Computed properties of Mg3Hg2O5 (I4/mmm)

This crystal was modelled from Mg3Zn2O5 (I4/mmm; itself made from MgO by substitution) by replacing Zn by Hg.

Method
Structure relaxed by r2SCAN in the program VASP. Relaxed separately: PBEsol (VASP) and the machine-learned potential PET-OMAD-S.

Computing times, on virtual CPUs of a shared AMD EPYC server
Method | k-points | One run
r2SCAN (VASP) | 11×11×11 | 3.5 min on 4 CPUs
PBEsol (VASP) | 11×11×11 | 2.9 min on 1 CPU
TASK (VASP) | 11×11×11 | 4.8 min on 2 CPUs
HSE06 (VASP) | 10×10×10 | 2 h on 16 CPUs
PET-OMAD-S | n/a | under 1 s on 1 CPU
One run is the wall time to compute the 10-atom cell from scratch, at fixed geometry with those k-points, plus any analysis of its bands, orbitals and charges, which differs between methods. HSE06 (VASP) takes its exact exchange from every second k-point along each axis.

A machine-learned potential finds that this structure, once disturbed, distorts and gains at least 12 meV per atom. The density of states is a broadened average over interpolated bands, and can be 20% or more from the value at the Fermi level itself.

Structure
data_Mg3Hg2O5
_symmetry_space_group_name_H-M 'I4/mmm'
_symmetry_Int_Tables_number 139
_cell_length_a 3.175
_cell_length_b 3.175
_cell_length_c 23.538
_cell_angle_alpha 90
_cell_angle_beta 90
_cell_angle_gamma 90
loop_
_atom_site_label
_atom_site_fract_x
_atom_site_fract_y
_atom_site_fract_z
O1 0 0 0.3209
O2 0 0 0.0857
O3 0 0 0.5
Mg1 0 0 0.4133
Mg2 0 0 0
Hg1 0 0 0.1908

Stability
At 0 K, PBEsol finds it unstable against strain, though PBEsol in the program Quantum ESPRESSO finds no imaginary vibration at the zone centre.

Properties
Property | Method and value
Formation energy (eV/atom) | r2SCAN gives −1.782, PBEsol gives −1.669
Volume per atom (Å³) | r2SCAN gives 11.87, PBEsol gives 11.80, PET-OMAD-S gives 11.70
Density of states at E_F (states/eV per atom) | r2SCAN gives 0.09, PBEsol gives 0.10
Highest phonon at Γ (cm⁻¹) | PBEsol gives 575, PET-OMAD-S gives 584

It has no band gap in r2SCAN, and the states at the Fermi level are mainly O p. It has none in HSE06 either.